RuBNP (P-6m2)

RuBNP was modelled from FeBNP (P-6m2; itself made from BN by substitution) by replacing Fe by Ru.

Structure relaxed by rev-vdW-DF2 in the program VASP. Relaxed separately: LDA (GPAW).

Computing times, on virtual CPUs of a shared server
Method | k-points | One run
rev-vdW-DF2 (VASP) | 14×14×7 | not given
LDA (GPAW) | 14×14×7 | 2.1 min on 2 CPUs
SCAN (GPAW) | 14×14×7 | 3.6 min on 4 CPUs
One run is the wall time to compute the 4-atom cell from scratch, at fixed geometry with those k-points, plus any analysis of its bands, orbitals and charges, which differs between methods.

A machine-learned potential finds that this structure, once disturbed, distorts and gains at least 158 meV per atom. The density of states is a broadened average over interpolated bands, and can be 20% or more from the value at the Fermi level itself. The formation energy's elemental references include orthorhombic P. The Fermi velocity is from interpolated bands, which at times puts it 10 to 20% too low.

data_RuBNP
_symmetry_space_group_name_H-M 'P-6m2'
_symmetry_Int_Tables_number 187
_cell_length_a 3.228
_cell_length_b 3.228
_cell_length_c 6.325
_cell_angle_alpha 90
_cell_angle_beta 90
_cell_angle_gamma 120
loop_
_atom_site_label
_atom_site_fract_x
_atom_site_fract_y
_atom_site_fract_z
B1 0 0 0.5
N1 0.6667 0.3333 0
P1 0.3333 0.6667 0.5
Ru1 0 0 0

Property | Method and value
Formation energy (eV/atom) | rev-vdW-DF2 gives 0.334, LDA gives 0.270
Volume per atom (Å³) | rev-vdW-DF2 gives 14.27, LDA gives 12.42
Density of states at E_F (states/eV per atom) | rev-vdW-DF2 gives 0.54, LDA gives 0.65
Mean Fermi velocity (10⁵ m/s) | rev-vdW-DF2 gives 3.1, LDA gives 3.5

It has no band gap in rev-vdW-DF2, and the states at the Fermi level are mainly Ru d.

In rev-vdW-DF2 it is unstable against its elements.